InGa4As5 (Cm)

The starting structure is that of GaAs (F-43m), with 1/5 of the Ga replaced by In in one ordered arrangement.

Structure relaxed by HSE06 in our DFT code. Relaxed separately: r2SCAN (our DFT code) and the machine-learned potential PET-OMat-S.

Computing times, on virtual CPUs of a shared Intel Xeon server
Method | k-points | One run
HSE06 (our DFT code) | 6×6×6 | 4.2 min on 8 CPUs
r2SCAN (our DFT code) | 6×6×6 | 3.7 min on 2 CPUs
r2SCAN+D3(BJ) (our DFT code) | 6×6×6 | 3.5 min on 1 CPU
HSE12s (VASP) | 3×3×3 | not given
PET-OMat-S | n/a | under 1 s on 1 CPU
One run is the wall time to compute the 10-atom cell from scratch, at fixed geometry with those k-points, plus any analysis of its bands, orbitals and charges, which differs between methods.

The crystal is monoclinic, Cm (No. 8), with a = 13.517 Å, b = 4.076 Å, c = 9.991 Å, β = 119.4°. Its sites are Ga 2a (0.9966, 0, 0.991), 2a (0.2023, 0, 0.809), 2a (0.4036, 0, 0.603), 2a (0.7970, 0, 0.197); As 2a (0.9895, 0, 0.232), 2a (0.1976, 0, 0.053), 2a (0.3977, 0, 0.846), 2a (0.6037, 0, 0.665), 2a (0.8111, 0, 0.453); In 2a (0.6008, 0, 0.400). In has 4 As at 2.60 to 2.63 Å; Ga has 4 As at 2.45 to 2.48 Å.

Property | HSE06 | r2SCAN | PET-OMat-S
Band gap (eV) | 0.98 | 0.66 | n/a
Formation energy (eV/atom) | −0.432 | −0.434 | −0.303
Volume per atom (Å³) | 23.97 | 23.81 | 24.92
Bulk modulus (GPa) | n/a | n/a | 57
Harmonic-mean electron mass (m_e) | n/a | 0.040 | n/a
Harmonic-mean hole mass (m_e) | n/a | 0.10 | n/a

In HSE06 the gap is direct. Local-orbital PBEsol in the program GPAW disagrees on the band gap, giving 0.12 eV. BEEF-vdW typically makes a semiconductor's gap 0.9 eV too narrow. BEEF-vdW in the program VASP disagrees on the band gap, giving 0.15 eV.

At 0 K, PET-OMat-S finds no imaginary vibration in a supercell of 80 atoms.